Computed properties of Rh5Ge (C2/m)

Rh5Ge was derived from Pt5Ge (C2/m) by replacing Pt by Rh.

VASP relaxed the cell in PBEsol, with PBE PAW potentials (Ge_d, Rh_pv), a 500 eV cutoff, Gaussian smearing of 0.1 eV. A copy was also relaxed with the machine-learned potential PET-MAD-S 1.6.

Computing times, on virtual CPUs of a shared Intel Xeon server
Method | k-points | One run
PBEsol (VASP) | 9×9×9 | 2.6 min on 2 CPUs
r2SCAN (VASP) | 9×9×9 | 6.9 min on 2 CPUs
RPA@r2SCAN (VASP) | n/a | 1.7 h on 16 CPUs
PET-MAD-S 1.6 | n/a | under 1 s on 1 CPU
One run is the wall time to compute the 6-atom cell from scratch, at fixed geometry with those k-points, plus any analysis of its bands, orbitals and charges, which differs between methods. The RPA's time for a cell covers about twenty starts of its program, on the primitive cell and several k-meshes, which count as one run.

The cell's proportions changed by 29% as it relaxed. The density of states is a broadened average over interpolated bands, and can be 20% or more from the value at the Fermi level itself.

The crystal is monoclinic (C2/m). Its primitive cell in POSCAR format:
Rh5Ge
1.0
2.3182 -4.0308 -0.1295
2.3182 4.0308 -0.1295
-1.3006 0 4.4309
Ge Rh
1 5
Direct
0.5 0.5 0.5
0 0 0
0.6647 0.3353 0
0.3353 0.6647 0
0.8333 0.1667 0.5
0.1667 0.8333 0.5

Formation energy (eV/atom): PBEsol gives −0.156, PET-MAD-S 1.6 gives −0.123
Volume per atom (Å³): PBEsol gives 13.57, PET-MAD-S 1.6 gives 13.80
Bulk modulus (GPa): PET-MAD-S 1.6 gives 218
Density of states at E_F (states/eV per atom): PBEsol gives 1.16

It has no band gap in PBEsol, and the states at the Fermi level are mainly Rh d.

At 0 K, PET-MAD-S 1.6 finds no imaginary vibration in a supercell of 48 atoms. The RPA's numerical error is about 5 meV per atom in a crystal with a clear gap and 15 in one without, or at times three times that, so it doesn't resolve smaller differences. In RPA@r2SCAN (VASP), at the PBEsol geometry and so with some strain energy, this crystal's formation energy from the elements is −0.137 eV/atom.